Computed properties of NbWSe4 (Cmmm)

This crystal was built from NbWO4 (Cmmm; itself made from NbO2 by substitution) by replacing O by Se.

Method
Structure relaxed by PBEsol in the program Quantum ESPRESSO. Relaxed separately: the machine-learned potential PET-OMAD-S and PBE (VASP).

Computing times, on virtual CPUs of a shared server
Method | k-points | One run
PBEsol (Quantum ESPRESSO) | 6×6×11 | 91 s on 6 CPUs
PBE (VASP) | 6×6×11 | not given
r2SCAN (VASP) | 6×6×11 | not given
PET-OMAD-S | n/a | 1 s on 1 CPU
One run is the wall time to compute the 6-atom cell from scratch, at fixed geometry with those k-points, plus any analysis of its bands, orbitals and charges, which differs between methods.

A machine-learned potential finds that this structure, once disturbed, distorts and gains at least 65 meV per atom. The density of states is a broadened average over interpolated bands, and can be 20% or more from the value at the Fermi level itself.

Structure
The crystal is orthorhombic (Cmmm). Its primitive cell in extended XYZ format, in Å:
6
Lattice="4.396 0 4.4301 4.396 0 -4.4301 0 3.3444 0" pbc="T T T"
Se 4.396 0 -1.851
Se 6.89 1.672 0
Se 4.396 0 1.851
Se 1.902 1.672 0
Nb 0 0 0
W 4.396 1.672 0

Properties
Property | Method and value
Formation energy (eV/atom) | PBEsol gives −0.382, PBE gives −0.356
Volume per atom (Å³) | PBEsol gives 21.71, PET-OMAD-S gives 21.67, PBE gives 22.65
Density of states at E_F (states/eV per atom) | PBEsol gives 0.69, PBE gives 0.74
Highest phonon at Γ (cm⁻¹) | PET-OMAD-S gives 283

It has no band gap in PBEsol, and the states at the Fermi level are mainly Se p, W d and Nb d.

Stability
At 0 K, PBEsol in the program VASP finds it unstable, with imaginary vibration at the zone centre (down to 34i cm⁻¹).